Relaxed structures: Mg2SeTe

In Mg2SeTe, every Mg atom was replaced by Ca or Zn. Each began in the structure of Mg2SeTe, and the atoms and the lattice relaxed within its symmetry.

Mg2SeTe (R3m), relaxed in AM05 (ABINIT):
{"group": "R3m", "cell": {"a": 4.39, "c": 21.564}, "sites": [["Mg", "3a", 0, 0, 0.0061], ["Mg", "3a", 0, 0, 0.4936], ["Se", "3a", 0, 0, 0.3739], ["Te", "3a", 0, 0, 0.8764]]}

Mg2SeTe (R3m), relaxed in SCAN (VASP):
{"group": "R3m", "cell": {"a": 4.372, "c": 21.492}, "sites": [["Mg", "3a", 0, 0, 0.0061], ["Mg", "3a", 0, 0, 0.4935], ["Se", "3a", 0, 0, 0.374], ["Te", "3a", 0, 0, 0.8764]]}

Ca2SeTe (R3m), relaxed in AM05 (ABINIT):
{"group": "R3m", "cell": {"a": 4.775, "c": 23.727}, "sites": [["Ca", "3a", 0, 0, 0.5067], ["Ca", "3a", 0, 0, 0.9945], ["Se", "3a", 0, 0, 0.626], ["Te", "3a", 0, 0, 0.1229]]}

Ca2SeTe (R3m), relaxed in SCAN (VASP):
{"group": "R3m", "cell": {"a": 4.787, "c": 23.782}, "sites": [["Ca", "3a", 0, 0, 0.5066], ["Ca", "3a", 0, 0, 0.9945], ["Se", "3a", 0, 0, 0.626], ["Te", "3a", 0, 0, 0.1229]]}

Ca2SeTe (R3m), relaxed in LDA (SIESTA):
{"group": "R3m", "cell": {"a": 4.696, "c": 23.381}, "sites": [["Ca", "3a", 0, 0, 0.0055], ["Ca", "3a", 0, 0, 0.4932], ["Se", "3a", 0, 0, 0.3739], ["Te", "3a", 0, 0, 0.8774]]}

Zn2SeTe (R3m), relaxed in AM05 (ABINIT):
{"group": "R3m", "cell": {"a": 4.158, "c": 20.356}, "sites": [["Se", "3a", 0, 0, 0.3747], ["Te", "3a", 0, 0, 0.8756], ["Zn", "3a", 0, 0, 0.0051], ["Zn", "3a", 0, 0, 0.4946]]}

Zn2SeTe (R3m), relaxed in SCAN (VASP):
{"group": "R3m", "cell": {"a": 4.158, "c": 20.311}, "sites": [["Se", "3a", 0, 0, 0.3746], ["Te", "3a", 0, 0, 0.8753], ["Zn", "3a", 0, 0, 0.0049], ["Zn", "3a", 0, 0, 0.4952]]}
